SrLa2FeO6 (R-3)

The starting structure is that of CaLa2FeO6 (R-3), with Ca replaced by Sr.

The geometry is from PBEsol (VASP, 520 eV cutoff) under symmetry constraints. Single-point runs followed with rSCAN (GPAW) and LDA (Quantum ESPRESSO). Values from the machine-learned potential PET-OMat-S follow a separate relaxation.

Computing times, on virtual CPUs of a shared server
Method | k-points | One run
PBEsol (VASP) | 6×6×6 | not given
LDA (Quantum ESPRESSO) | 6×6×6 | 3.7 min on 6 CPUs
rSCAN (GPAW) | 6×6×6 | not given
PET-OMat-S | n/a | under 1 s on 1 CPU
One run is the wall time to compute the 10-atom cell from scratch, at fixed geometry with those k-points, plus any analysis of its bands, orbitals and charges, which differs between methods.

A machine-learned potential finds that this structure, once disturbed, distorts and gains at least 8 meV per atom. The density of states is a broadened average over interpolated bands, and can be 20% or more from the value at the Fermi level itself. The spins were started parallel, and another order may lie lower.

{"space_group": "R-3 (No. 148, hexagonal axes)", "abc_angstrom": [5.955, 5.955, 13.315], "angles": [90, 90, 120], "sites": [["O", "18f", 0.2425, 0.2757, 0.0819], ["Fe", "3a", 0, 0, 0], ["Sr", "3b", 0, 0, 0.5], ["La", "6c", 0, 0, 0.232]]}

Property | Method and value
Band gap (eV) | PBEsol gives 0.04, rSCAN gives 0.00, LDA gives 0.00
Formation energy (eV/atom) | PBEsol gives −2.688
Spin moment per atom (μB) | PBEsol gives 0.20, rSCAN gives 0.40, LDA gives 0.20
Volume per atom (Å³) | PBEsol gives 13.63, PET-OMat-S gives 14.95
Density of states at E_F (states/eV per atom) | rSCAN gives 0.43, LDA gives 0.56

The PBEsol gap is so narrow that the bands may be crossed or inverted.

At 0 K, PET-OMat-S finds it unstable, with imaginary vibration at the zone centre (down to 52i cm⁻¹).